Relaxed structures: TaPbSe2

In TaPbSe2, a fraction x of the Se atoms was replaced by S. Every composition used one cell of 12 atoms with 6 of these sites, and the atoms and the lattice relaxed.

TaPbS2 (P-6m2), relaxed in LDA (VASP):
{"group": "P-6m2", "cell": {"a": 3.301, "c": 8.837}, "sites": [["Pb", "1c", "1/3", "2/3", 0], ["S", "2h", "1/3", "2/3", 0.3258], ["Ta", "1b", 0, 0, 0.5]]}
